Relaxed structures from a DFT study of interstitial Pd in C (Fd-3m)

They can include metastable forms and reference structures, such as a clean host or a free molecule. Learned potentials proposed many of the starting structures, and made any amorphous part.

A periodic cell (C128Pd, charge +2, net moment 2 μB), relaxed in r2SCAN with forces of up to 0.20 eV/Å left:
129
Lattice="7.1195 -7.1195 0 7.1195 0 7.1195 0 -7.1195 7.1195" pbc="T T T"
C 6.684 -5.778 1.327
C 3.133 -2.213 1.342
C 1.358 -0.449 1.33
C 4.907 -3.949 1.39
C 7.587 -8.457 2.22
C 5.813 -6.673 2.215
C 4.022 -4.889 2.238
C 2.242 -3.117 2.23
C 6.705 -7.562 3.106
C 4.922 -5.788 3.109
C 8.486 -5.793 3.107
C 3.131 -4.012 3.121
C 6.706 -4.024 3.103
C 4.922 -2.269 3.087
C 1.36 -2.221 3.114
C 3.145 -0.448 3.116
C 7.58 -10.213 4.009
C 9.372 -8.456 4.003
C 5.811 -8.444 3.995
C 4.038 -6.681 3.995
C 7.595 -6.678 3.998
C 2.256 -4.909 4.015
C 5.815 -4.909 3.997
C 4.029 -3.136 3.999
C 4.926 -0.621 4.796
C 6.699 -9.326 4.894
C 4.924 -7.563 4.889
C 8.489 -7.562 4.889
C 3.147 -5.796 4.89
C 6.706 -5.793 4.888
C 10.268 -5.779 4.91
C 1.387 -3.96 4.917
C 4.924 -4.026 4.886
C 8.491 -4.024 4.888
C 6.726 -2.294 4.867
C 3.144 -2.238 4.886
C 5.804 -10.2 5.787
C 9.401 -10.21 5.792
C 11.15 -8.504 5.77
C 4.03 -8.45 5.778
C 7.597 -8.445 5.781
C 2.258 -6.684 5.77
C 5.814 -6.679 5.779
C 9.379 -6.673 5.779
C 4.036 -4.908 5.779
C 7.596 -4.909 5.778
C 5.82 -3.15 5.772
C 7.731 -11.815 5.996
C 10.29 -7.551 6.65
C 6.698 -11.051 6.737
C 4.914 -9.327 6.679
C 8.499 -9.325 6.672
C 3.141 -7.569 6.672
C 6.706 -7.564 6.67
C 1.378 -5.782 6.701
C 4.924 -5.795 6.67
C 8.486 -5.788 6.671
C 3.154 -4.014 6.671
C 6.708 -4.025 6.669
C 10.206 -3.949 6.686
C 4.93 -2.262 6.665
C 8.506 -2.266 6.672
C 6.784 -0.622 6.675
C 11.882 -5.524 6.836
C 7.574 -13.81 7.546
C 9.399 -8.448 7.544
C 9.395 -12.018 7.583
C 11.158 -10.25 7.554
C 4.013 -10.206 7.579
C 7.61 -10.192 7.588
C 2.247 -8.46 7.561
C 5.812 -8.45 7.561
C 12.946 -8.507 7.565
C 4.032 -6.681 7.56
C 7.598 -6.681 7.554
C 11.144 -6.641 7.571
C 5.813 -4.907 7.556
C 9.356 -4.889 7.569
C 7.592 -3.135 7.564
C 5.784 -11.901 7.664
C 6.702 -9.347 8.447
C 10.278 -9.348 8.437
C 8.502 -7.576 8.425
C 12.064 -7.553 8.425
C 6.704 -5.796 8.445
C 4.923 -4.013 8.441
C 8.492 -11.125 8.455
C 4.921 -7.568 8.452
C 3.145 -5.794 8.451
C 10.258 -5.779 8.456
C 8.473 -4.012 8.461
C 6.703 -2.24 8.451
C 9.371 -13.801 9.341
C 7.596 -12.025 9.334
C 11.133 -12.018 9.32
C 9.384 -10.246 9.33
C 12.924 -10.212 9.313
C 4.031 -8.459 9.345
C 7.616 -8.504 9.29
C 11.168 -8.449 9.315
C 5.821 -6.683 9.332
C 9.409 -6.694 9.304
C 7.577 -4.907 9.335
C 5.809 -10.234 9.35
C 10.261 -11.126 10.224
C 8.502 -9.378 10.213
C 12.044 -9.327 10.215
C 6.715 -7.655 10.169
C 10.288 -7.577 10.213
C 4.896 -5.783 10.215
C 8.519 -5.818 10.191
C 6.672 -3.961 10.204
C 7.825 -6.994 10.885
C 12.725 -11.823 10.983
C 11.168 -13.809 11.134
C 9.378 -12.025 11.116
C 7.608 -10.277 11.104
C 11.128 -10.196 11.105
C 5.82 -8.567 11.051
C 9.425 -8.507 11.099
Pd 6.902 -5.734 11.825
C 11.978 -11.053 12.013
C 10.269 -9.349 12.009
C 8.544 -7.658 11.995
C 5.91 -7.211 12.798
C 11.051 -11.902 12.923
C 9.361 -10.233 12.901
C 7.658 -8.565 12.891
C 12.755 -13.114 13.092

A periodic cell (C280Pd, charge +2), relaxed in r2SCAN with forces of up to 0.17 eV/Å left:
281
Lattice="0 -7.1195 10.6792 -7.1195 -10.6792 0 10.6792 0 -7.1195" pbc="T T T"
C 4.008 -10.238 -6.676
C 9.347 -1.336 -6.678
C 3.118 -9.351 -5.784
C 4.882 -7.556 -5.782
C 6.627 -5.731 -5.788
C 8.447 -3.991 -5.789
C 8.459 -0.449 -5.786
C 2.23 -10.241 -4.896
C 3.999 -8.454 -4.894
C 5.736 -6.629 -4.895
C 7.548 -4.872 -4.899
C 5.779 -3.108 -4.897
C 9.346 -3.111 -4.902
C 7.568 -1.337 -4.899
C 3.125 -11.129 -4.013
C 1.339 -9.352 -4.005
C 4.894 -9.339 -4.007
C 3.11 -7.564 -4.001
C 6.6 -7.489 -3.985
C 4.866 -5.764 -4.004
C 6.666 -3.999 -4.011
C 4.893 -2.224 -4.004
C 8.459 -2.229 -4.015
C 6.678 -0.451 -4.008
C 2.238 -12.024 -3.13
C 0.453 -10.245 -3.121
C 4.018 -10.237 -3.127
C 2.224 -8.46 -3.115
C 5.756 -8.434 -3.103
C 0.44 -6.676 -3.114
C 3.989 -6.667 -3.111
C 7.542 -6.633 -3.099
C 2.218 -4.893 -3.113
C 5.771 -4.889 -3.12
C 4 -3.116 -3.119
C 7.568 -3.125 -3.131
C 5.791 -1.343 -3.119
C 6.681 -2.257 -2.252
C 3.126 -12.91 -2.232
C -2.22 -11.133 -2.225
C 1.353 -11.144 -2.249
C 4.906 -11.124 -2.232
C -0.444 -9.353 -2.229
C 3.136 -9.349 -2.243
C 6.64 -9.327 -2.19
C 1.331 -7.567 -2.219
C 4.877 -7.554 -2.216
C -0.451 -5.762 -2.244
C 3.103 -5.785 -2.221
C 6.661 -5.766 -2.218
C 1.331 -4.001 -2.227
C 4.887 -4.016 -2.238
C 8.457 -4.007 -2.23
C 3.113 -2.227 -2.23
C 0.472 -12.073 -1.385
C 2.275 -10.259 -1.378
C -3.156 -8.438 -1.373
C -1.359 -6.623 -1.375
C 5.787 -3.149 -1.362
C 2.242 -13.813 -1.345
C 4.028 -12.026 -1.346
C -1.321 -10.238 -1.341
C 5.771 -10.227 -1.321
C 0.432 -8.467 -1.339
C 4.001 -8.454 -1.332
C 7.553 -8.432 -1.31
C 2.215 -6.677 -1.328
C 5.776 -6.668 -1.33
C 0.438 -4.885 -1.34
C 3.999 -4.901 -1.337
C 7.565 -4.894 -1.333
C 2.224 -3.115 -1.337
C 4.01 -1.348 -1.342
C 1.364 -12.945 -0.458
C 4.911 -12.912 -0.451
C -0.409 -11.212 -0.495
C 3.15 -11.149 -0.455
C 1.398 -9.382 -0.48
C -2.277 -9.317 -0.476
C -4.032 -7.541 -0.456
C -0.484 -7.495 -0.475
C -2.249 -5.741 -0.459
C -0.45 -3.994 -0.451
C 3.109 -4.013 -0.45
C 6.678 -4.024 -0.453
C 4.899 -2.283 -0.489
C 3.129 -14.691 -0.444
C -4.003 -11.132 -0.448
C 4.889 -9.341 -0.436
C 3.112 -7.565 -0.441
C 6.665 -7.552 -0.431
C 1.328 -5.776 -0.446
C 4.889 -5.786 -0.444
C 8.455 -5.77 -0.426
C 1.335 -2.226 -0.449
C 0.717 -10.52 0.279
C -1.601 -8.187 0.298
C 0.468 -13.835 0.433
C 4.032 -13.816 0.441
C -1.312 -12.128 0.366
C 2.304 -12.095 0.438
C 5.788 -12.012 0.439
C -3.111 -10.238 0.444
C 4.012 -10.24 0.445
C -4.905 -8.446 0.439
C 4.004 -6.675 0.449
C -3.19 -6.585 0.431
C 0.429 -6.646 0.448
C -1.345 -4.872 0.439
C 2.221 -4.894 0.445
C 5.786 -4.906 0.444
C 0.444 -3.112 0.441
C 4.005 -3.14 0.434
C 2.225 -1.341 0.444
C 2.24 -8.466 0.451
C 5.779 -8.448 0.451
C 7.563 -6.669 0.455
C 9.355 -4.899 0.452
Pd -0.402 -9.326 1.078
C -2.222 -11.298 1.237
C 1.353 -14.706 1.338
C -0.415 -12.971 1.315
C -4.015 -12.931 1.326
C 3.162 -12.95 1.333
C 1.44 -11.235 1.321
C -5.78 -11.125 1.331
C 4.9 -11.125 1.334
C 3.124 -9.352 1.34
C -4.016 -9.326 1.346
C 6.67 -9.337 1.335
C 4.892 -7.563 1.34
C 8.453 -7.562 1.339
C 1.348 -7.538 1.344
C -2.335 -7.436 1.326
C -0.457 -5.759 1.336
C 3.119 -5.778 1.334
C 6.675 -5.789 1.341
C 10.241 -5.79 1.338
C 1.33 -4.003 1.332
C 4.898 -4.021 1.332
C -0.442 -2.223 1.33
C 4.016 -15.585 2.225
C -1.323 -13.827 2.222
C 2.259 -13.833 2.227
C -3.124 -12.069 2.217
C 0.526 -12.128 2.219
C -6.667 -12.015 2.219
C 4.014 -12.02 2.222
C -1.225 -10.77 2.152
C 2.246 -10.251 2.219
C -4.893 -10.227 2.223
C 5.781 -10.226 2.223
C 4.007 -8.453 2.23
C 7.562 -8.45 2.225
C -3.235 -8.317 2.228
C 5.785 -6.677 2.229
C 9.348 -6.678 2.227
C -1.356 -6.626 2.227
C 2.245 -6.648 2.24
C 0.442 -4.882 2.225
C 4.01 -4.9 2.227
C 7.574 -4.908 2.229
C 2.222 -3.125 2.222
C -1.641 -9.568 2.38
C 0.568 -8.311 2.387
C 1.34 -16.473 3.119
C -0.435 -14.705 3.119
C 3.131 -14.704 3.117
C 1.382 -12.964 3.12
C -5.778 -12.903 3.108
C -2.221 -12.943 3.118
C 4.889 -12.897 3.113
C -0.363 -11.304 3.146
C -3.99 -11.109 3.102
C 3.122 -11.13 3.119
C 6.663 -11.107 3.11
C 1.348 -9.349 3.132
C 4.893 -9.341 3.117
C 8.451 -9.338 3.111
C 3.121 -7.562 3.121
C 6.674 -7.565 3.118
C -2.24 -5.754 3.121
C 1.338 -5.765 3.122
C 4.899 -5.788 3.118
C -0.444 -3.995 3.112
C 3.117 -4.011 3.114
C -0.446 -7.5 3.155
C -2.4 -9.088 3.322
C -1.329 -15.585 4.01
C 2.233 -15.586 4.008
C -3.112 -13.812 4.006
C 0.459 -13.824 4.012
C 4.003 -13.794 4.004
C -1.326 -12.082 4.035
C -4.881 -12.012 3.997
C 2.232 -12.025 4.005
C 5.759 -11.985 4.001
C 0.433 -10.247 3.999
C 4 -10.228 4.008
C 7.56 -10.224 4
C 5.784 -8.453 4.007
C 2.243 -8.447 4.031
C 4.01 -6.674 4.011
C 7.569 -6.681 4.007
C 0.453 -6.628 4.037
C -1.335 -4.88 4.006
C 2.231 -4.889 4.009
C 0.453 -3.113 4.001
C -3.152 -10.202 4.051
C -1.345 -8.333 4.105
C -0.44 -16.472 4.898
C -2.221 -14.696 4.899
C 1.342 -14.7 4.902
C -3.995 -12.904 4.886
C -0.438 -12.941 4.918
C 3.113 -12.906 4.899
C -2.214 -11.114 4.892
C 1.332 -11.13 4.896
C 4.88 -11.109 4.894
C -0.463 -9.331 4.901
C 3.117 -9.342 4.904
C 6.672 -9.341 4.893
C 1.337 -7.554 4.905
C 4.896 -7.566 4.898
C -0.446 -5.757 4.911
C 3.117 -5.786 4.897
C 1.341 -4 4.893
C -2.239 -7.491 4.956
C -3.111 -15.58 5.785
C 0.449 -15.584 5.789
C -4.885 -13.794 5.777
C -1.333 -13.812 5.796
C 2.223 -13.797 5.788
C -3.113 -12.01 5.777
C 0.443 -12.02 5.789
C 3.989 -12.001 5.785
C -1.338 -10.225 5.787
C 2.218 -10.231 5.787
C 4.008 -8.454 5.79
C 0.444 -8.446 5.79
C 2.23 -6.672 5.792
C 5.789 -6.679 5.786
C -1.336 -6.636 5.819
C 0.452 -4.887 5.789
C -2.223 -16.47 6.674
C -4.003 -14.686 6.666
C -0.445 -14.695 6.681
C -2.225 -12.9 6.668
C 1.334 -12.906 6.679
C -4.004 -11.117 6.672
C -0.447 -11.117 6.67
C 3.103 -11.12 6.674
C -2.231 -9.333 6.679
C 1.33 -9.341 6.674
C -0.447 -7.555 6.683
C 3.118 -7.567 6.677
C 1.337 -5.783 6.673
C -3.11 -17.358 7.564
C -4.894 -15.578 7.556
C -1.337 -15.579 7.564
C -3.121 -13.787 7.551
C -1.34 -11.999 7.552
C -3.119 -10.224 7.562
C 0.442 -10.23 7.564
C 2.225 -8.455 7.564
C -1.336 -8.448 7.568
C 0.45 -6.674 7.567
C -4.016 -16.467 8.437
C -5.775 -14.695 8.448
C -2.236 -14.672 8.435
C -4.008 -12.896 8.447
C -2.231 -11.11 8.446
C -0.447 -9.339 8.453
C 1.336 -7.567 8.454
C -4.892 -17.358 9.342
C -4.906 -13.786 9.335
C -3.127 -11.99 9.332
C -1.339 -10.226 9.34
C 0.447 -8.455 9.343
C -5.781 -16.47 10.232
C -0.443 -7.567 10.233

A periodic cell (C280Pd), relaxed in r2SCAN:
281
Lattice="0 -7.1195 10.6792 -7.1195 -10.6792 0 10.6792 0 -7.1195" pbc="T T T"
C 3.987 -10.222 -6.678
C 9.342 -1.351 -6.678
C 3.093 -9.332 -5.787
C 4.886 -7.56 -5.786
C 6.673 -5.792 -5.782
C 8.459 -4.022 -5.781
C 8.443 -0.475 -5.79
C 2.185 -10.216 -4.91
C 3.992 -8.445 -4.896
C 5.781 -6.676 -4.893
C 7.567 -4.907 -4.89
C 5.787 -3.15 -4.88
C 9.343 -3.122 -4.895
C 7.563 -1.372 -4.891
C 3.083 -11.1 -4.014
C 1.285 -9.314 -4.036
C 4.88 -9.331 -4.009
C 6.671 -7.563 -4.005
C 3.113 -7.55 -4.004
C 4.895 -5.788 -3.999
C 6.677 -4.025 -3.995
C 4.885 -2.278 -3.973
C 8.454 -2.239 -4.004
C 6.663 -0.506 -3.993
C 2.216 -12.009 -3.123
C 0.422 -10.228 -3.134
C 3.984 -10.217 -3.122
C 2.209 -8.437 -3.119
C 5.778 -8.449 -3.116
C 4.005 -6.672 -3.108
C 7.564 -6.677 -3.113
C 2.232 -4.882 -3.103
C 5.786 -4.906 -3.105
C 4.003 -3.138 -3.094
C 7.566 -3.127 -3.111
C 5.781 -1.373 -3.093
C 0.492 -6.61 -3.02
C 3.112 -12.9 -2.234
C -2.227 -11.14 -2.211
C 1.328 -11.116 -2.24
C 4.876 -11.107 -2.238
C -0.438 -9.341 -2.212
C 3.102 -9.332 -2.232
C 4.893 -7.562 -2.222
C 1.357 -7.544 -2.189
C 3.12 -5.781 -2.214
C 6.675 -5.791 -2.219
C -0.436 -5.748 -2.185
C 1.332 -3.993 -2.22
C 4.894 -4.018 -2.211
C 8.457 -4.01 -2.225
C 3.109 -2.225 -2.222
C 6.675 -2.241 -2.217
C 2.23 -13.792 -1.345
C 0.445 -12.008 -1.346
C 4.003 -12.012 -1.346
C -1.333 -10.227 -1.337
C 2.221 -10.228 -1.343
C 5.777 -10.233 -1.346
C 7.563 -8.455 -1.339
C -3.116 -8.45 -1.334
C 0.458 -8.448 -1.322
C 4.002 -8.45 -1.334
C -1.329 -6.667 -1.321
C 2.243 -6.669 -1.311
C 5.784 -6.678 -1.33
C 0.446 -4.876 -1.316
C 4.005 -4.897 -1.326
C 7.566 -4.898 -1.333
C 2.215 -3.105 -1.338
C 5.784 -3.119 -1.331
C 4 -1.326 -1.34
C 3.123 -14.684 -0.458
C 1.343 -12.897 -0.462
C 4.901 -12.909 -0.458
C -4.015 -11.107 -0.455
C -0.441 -11.104 -0.461
C 3.115 -11.124 -0.456
C 4.893 -9.351 -0.454
C -2.226 -9.332 -0.45
C 3.106 -3.991 -0.458
C 1.322 -2.213 -0.452
C 4.889 -2.197 -0.47
C 1.343 -9.336 -0.443
C -4.009 -7.563 -0.445
C -0.439 -7.56 -0.437
C 3.129 -7.558 -0.428
C 6.673 -7.57 -0.446
C -2.224 -5.788 -0.439
C 1.335 -5.775 -0.441
C 4.896 -5.788 -0.435
C 8.457 -5.788 -0.448
C -0.446 -4.001 -0.443
C 6.676 -4.007 -0.442
C 0.455 -13.78 0.422
C 4.01 -13.796 0.434
C -1.333 -11.974 0.41
C 2.228 -12.01 0.435
C 5.786 -12.024 0.433
C -3.121 -10.211 0.43
C 0.451 -10.221 0.438
C 4.006 -10.241 0.436
C 5.787 -8.476 0.434
C -4.903 -8.447 0.442
C -1.333 -8.448 0.445
C -3.116 -6.677 0.447
C 7.565 -6.681 0.444
C -1.332 -4.9 0.449
C 2.21 -4.885 0.433
C 5.773 -4.894 0.449
C 9.354 -4.893 0.429
C 0.424 -3.106 0.433
C 3.992 -3.062 0.393
C 2.206 -1.307 0.428
C 2.236 -8.452 0.451
C 0.453 -6.671 0.452
C 4.02 -6.672 0.466
C 1.356 -14.677 1.306
C -4.033 -12.861 1.302
C 3.12 -12.903 1.323
C -0.426 -12.838 1.276
C -5.805 -11.103 1.328
C -2.231 -11.088 1.306
C 1.343 -11.108 1.324
C 4.895 -11.14 1.322
C 3.121 -9.352 1.332
C 6.682 -9.388 1.308
C -4.013 -9.331 1.328
C -0.441 -9.334 1.331
C -2.225 -7.562 1.335
C 1.347 -7.559 1.341
C 4.906 -7.598 1.339
C 8.461 -7.584 1.325
C -0.442 -5.786 1.337
C 3.116 -5.766 1.335
C 10.23 -5.784 1.331
C 1.3 -3.984 1.309
C 4.864 -3.936 1.252
C -0.456 -2.221 1.331
C 6.672 -5.8 1.35
C -1.298 -13.688 2.127
C 3.862 -4.712 2.087
C 3.996 -15.571 2.223
C 2.231 -13.784 2.213
C -6.709 -11.983 2.218
C -3.13 -11.956 2.179
C 0.456 -11.981 2.205
C 4.006 -12.021 2.216
C 5.786 -10.268 2.211
C -4.91 -10.214 2.217
C -1.337 -10.219 2.216
C 2.231 -10.232 2.22
C 7.609 -8.552 2.184
C 0.451 -8.45 2.224
C 4.011 -8.483 2.224
C -3.119 -8.448 2.222
C 5.865 -6.829 2.23
C -1.332 -6.676 2.225
C 2.242 -6.669 2.234
C 9.335 -6.678 2.225
C 0.442 -4.891 2.22
C 7.585 -4.891 2.204
C 2.126 -3.046 2.172
C -0.289 -14.544 2.975
C 6.758 -7.744 3.044
C 2.984 -3.888 3.016
C 1.308 -16.472 3.125
C 3.104 -14.68 3.112
C -5.83 -12.861 3.096
C 1.357 -12.861 3.097
C 4.892 -12.91 3.111
C -2.253 -12.821 3.063
C -4.02 -11.097 3.101
C -0.447 -11.111 3.107
C 3.118 -11.128 3.109
C 6.676 -11.146 3.112
C 4.894 -9.397 3.108
C 8.477 -9.387 3.107
C -2.228 -9.335 3.11
C 1.333 -9.348 3.112
C -0.441 -7.563 3.113
C 3.121 -7.597 3.118
C -2.223 -5.79 3.117
C 1.344 -5.781 3.112
C -0.445 -4.006 3.113
C 5.268 -6.314 3.456
Pd -2.001 -15.18 3.552
C -3.255 -13.645 3.863
C 7.551 -6.813 3.948
C 2.204 -15.564 4.015
C 4 -13.791 4.004
C 0.483 -13.735 3.987
C -4.924 -11.98 3.995
C -1.349 -11.996 3.998
C 2.235 -11.998 4
C 5.784 -12.028 4.005
C 4 -10.263 4.005
C 7.574 -10.269 4.005
C -3.122 -10.222 3.998
C 0.441 -10.232 4.001
C 5.788 -8.572 4.006
C -1.334 -8.451 4.001
C 2.219 -8.475 4.005
C 0.452 -6.673 4.001
C -1.332 -4.898 4.004
C 2.23 -4.872 3.977
C 0.439 -3.105 3.995
C 4.019 -6.826 4.064
C 6.314 -6.273 4.587
C 1.374 -14.598 4.9
C -4.019 -12.88 4.874
C -0.45 -12.882 4.903
C 3.128 -12.883 4.897
C -2.231 -11.113 4.889
C 1.328 -11.124 4.896
C 4.897 -11.141 4.899
C 3.087 -9.393 4.904
C 6.681 -9.401 4.903
C -4.01 -9.339 4.889
C -0.446 -9.341 4.89
C -2.224 -7.565 4.892
C 1.341 -7.566 4.89
C -0.439 -5.785 4.89
C 3.161 -5.788 4.887
C 1.343 -4.002 4.884
C -0.714 -15.637 5.025
C 4.812 -7.764 4.973
C -1.902 -14.89 5.378
C 0.453 -15.355 5.838
C -4.881 -13.798 5.77
C 2.252 -13.75 5.79
C -3.118 -12.008 5.775
C 0.444 -12 5.789
C 4.012 -12.013 5.79
C 2.208 -10.254 5.788
C -1.337 -10.228 5.78
C 3.956 -8.565 5.83
C 0.447 -8.453 5.78
C 5.699 -6.886 5.81
C -1.332 -6.675 5.78
C 2.237 -6.677 5.781
C 0.454 -4.893 5.775
C -3.083 -15.625 5.891
C -1.281 -13.712 5.939
C -2.227 -16.551 6.733
C -3.995 -14.688 6.69
C -2.231 -12.864 6.711
C 1.35 -12.874 6.696
C -4.008 -11.131 6.658
C -0.449 -11.112 6.678
C 3.115 -11.129 6.685
C -2.227 -9.346 6.667
C 1.328 -9.347 6.675
C -0.442 -7.565 6.668
C 3.105 -7.592 6.687
C 1.341 -5.784 6.669
C -0.363 -14.556 6.829
C -3.116 -10.253 7.546
C -3.118 -17.392 7.599
C -4.895 -15.574 7.568
C -1.304 -15.573 7.607
C -3.113 -13.788 7.578
C -1.337 -11.989 7.588
C 0.441 -10.229 7.565
C -1.331 -8.457 7.554
C 2.212 -8.459 7.569
C 0.444 -6.674 7.559
C -4.01 -16.468 8.461
C -5.788 -14.685 8.453
C -2.22 -14.682 8.467
C -4.006 -12.908 8.456
C -2.225 -11.122 8.459
C -0.447 -9.344 8.452
C 1.326 -7.562 8.454
C -4.906 -17.346 9.343
C -4.898 -13.796 9.343
C -3.114 -12.023 9.345
C -1.326 -10.249 9.345
C 0.435 -8.449 9.34
C -5.797 -16.457 10.233
C -0.455 -7.563 10.233
